Relaxed structures: ZnRhF6

In ZnRhF6, one Rh atom in 4 was replaced by Mo, Sb or Bi. All runs used one cell of 32 atoms, in which the atoms and the lattice relaxed.

ZnRhF6 (R-3), spin-polarized, relaxed in r2SCAN+rVV10:
{"group": "R-3", "cell": {"a": 4.889, "c": 13.66}, "sites": [["F", "18f", 0.0069, 0.3215, 0.582], ["Rh", "3b", 0, 0, 0.5], ["Zn", "3a", 0, 0, 0]]}

Mo substituting for Rh in ZnRhF6 (R-3), 1 in 4, spin-polarized, relaxed in r2SCAN:
{"group": "R-3", "cell": {"a": 9.97, "c": 13.756}, "sites": [["F", "18f", 0.0008, 0.8477, 0.4192], ["F", "18f", 0.0039, 0.6813, 0.2471], ["F", "18f", 0.0057, 0.8223, 0.7495], ["F", "18f", 0.0162, 0.1712, 0.9145], ["Mo", "3b", 0, 0, 0.5], ["Rh", "9d", 0, 0.5, 0.5], ["Zn", "3a", 0, 0, 0], ["Zn", "9e", 0, 0.5, 0]]}

Mo substituting for Rh in ZnRhF6 (R-3), 1 in 4, spin-polarized, relaxed in PBEsol:
{"group": "R-3", "cell": {"a": 10.059, "c": 13.688}, "sites": [["F", "18f", 0.0013, 0.8494, 0.4199], ["F", "18f", 0.0025, 0.6833, 0.2459], ["F", "18f", 0.0043, 0.8192, 0.7486], ["F", "18f", 0.0187, 0.1722, 0.9155], ["Mo", "3b", 0, 0, 0.5], ["Rh", "9d", 0, 0.5, 0.5], ["Zn", "3a", 0, 0, 0], ["Zn", "9e", 0, 0.5, 0]]}

Mo substituting for Rh in ZnRhF6 (R-3), 1 in 4, spin-polarized, relaxed in r2SCAN+rVV10 (doubtful):
{"group": "R-3", "cell": {"a": 9.797, "c": 13.748}, "sites": [["F", "18f", 0.0035, 0.157, 0.5809], ["F", "18f", 0.0037, 0.6759, 0.2474], ["F", "18f", 0.0056, 0.8276, 0.7497], ["F", "18f", 0.0106, 0.1709, 0.9144], ["Mo", "3b", 0, 0, 0.5], ["Rh", "9d", 0, 0.5, 0.5], ["Zn", "3a", 0, 0, 0], ["Zn", "9e", 0, 0.5, 0]]}

Sb substituting for Rh in ZnRhF6 (R-3), 1 in 4, spin-polarized, relaxed in r2SCAN:
{"group": "R-3", "cell": {"a": 9.984, "c": 13.759}, "sites": [["F", "18f", 0.0012, 0.1549, 0.5799], ["F", "18f", 0.0031, 0.6817, 0.248], ["F", "18f", 0.005, 0.8211, 0.7499], ["F", "18f", 0.0165, 0.1709, 0.9142], ["Rh", "9d", 0, 0.5, 0.5], ["Sb", "3b", 0, 0, 0.5], ["Zn", "3a", 0, 0, 0], ["Zn", "9e", 0, 0.5, 0]]}

Sb substituting for Rh in ZnRhF6 (R-3), 1 in 4, spin-polarized, relaxed in PBEsol:
{"group": "R-3", "cell": {"a": 10.086, "c": 13.689}, "sites": [["F", "18f", 0.0006, 0.1544, 0.5804], ["F", "18f", 0.0009, 0.6835, 0.2471], ["F", "18f", 0.0035, 0.8176, 0.7495], ["F", "18f", 0.0197, 0.1721, 0.9152], ["Rh", "9d", 0, 0.5, 0.5], ["Sb", "3b", 0, 0, 0.5], ["Zn", "3a", 0, 0, 0], ["Zn", "9e", 0, 0.5, 0]]}

Sb substituting for Rh in ZnRhF6 (R-3), 1 in 4, spin-polarized, relaxed in r2SCAN+rVV10:
{"group": "R-3", "cell": {"a": 9.809, "c": 13.753}, "sites": [["F", "18f", 0.0028, 0.6761, 0.2483], ["F", "18f", 0.0049, 0.8267, 0.7501], ["F", "18f", 0.0053, 0.1596, 0.58], ["F", "18f", 0.0109, 0.1708, 0.9143], ["Rh", "9d", 0, 0.5, 0.5], ["Sb", "3b", 0, 0, 0.5], ["Zn", "3a", 0, 0, 0], ["Zn", "9e", 0, 0.5, 0]]}

Bi substituting for Rh in ZnRhF6 (R-3), 1 in 4, spin-polarized, relaxed in r2SCAN:
{"group": "R-3", "cell": {"a": 10.062, "c": 14.211}, "sites": [["Bi", "3b", 0, 0, 0.5], ["F", "18f", 0.0012, 0.6821, 0.2376], ["F", "18f", 0.0064, 0.829, 0.4034], ["F", "18f", 0.0121, 0.8276, 0.7552], ["F", "18f", 0.0244, 0.1741, 0.9176], ["Rh", "9d", 0, 0.5, 0.5], ["Zn", "3a", 0, 0, 0], ["Zn", "9e", 0, 0.5, 0]]}

Bi substituting for Rh in ZnRhF6 (R-3), 1 in 4, spin-polarized, relaxed in PBEsol:
{"group": "R-3", "cell": {"a": 10.244, "c": 14.081}, "sites": [["Bi", "3b", 0, 0, 0.5], ["F", "18f", 0.0005, 0.6848, 0.2369], ["F", "18f", 0.0117, 0.8323, 0.4045], ["F", "18f", 0.0143, 0.8252, 0.7532], ["F", "18f", 0.0308, 0.1749, 0.9172], ["Rh", "9d", 0, 0.5, 0.5], ["Zn", "3a", 0, 0, 0], ["Zn", "9e", 0, 0.5, 0]]}

Bi substituting for Rh in ZnRhF6 (R-3), 1 in 4, spin-polarized, relaxed in r2SCAN+rVV10:
{"group": "R-3", "cell": {"a": 9.835, "c": 14.202}, "sites": [["Bi", "3b", 0, 0, 0.5], ["F", "18f", 0.0012, 0.1765, 0.5967], ["F", "18f", 0.0019, 0.6765, 0.2384], ["F", "18f", 0.0099, 0.8318, 0.7557], ["F", "18f", 0.0175, 0.174, 0.9178], ["Rh", "9d", 0, 0.5, 0.5], ["Zn", "3a", 0, 0, 0], ["Zn", "9e", 0, 0.5, 0]]}
